Relaxed structures: Bi2SSeTe

Sheets with different numbers of (0001) layers were taken from layered Bi2SSeTe, stacked as in the bulk. Each sheet stands free in vacuum, and its atoms and in-plane lattice relaxed.

Bi2SSeTe (R3m), relaxed in PBE+D3(BJ) (GPAW):
{"group": "R3m", "cell": {"a": 4.167, "c": 28.602}, "sites": [["Bi", "3a", 0, 0, 0.3934], ["Bi", "3a", 0, 0, 0.6037], ["S", "3a", 0, 0, 0.9974], ["Se", "3a", 0, 0, 0.2153], ["Te", "3a", 0, 0, 0.7903]]}
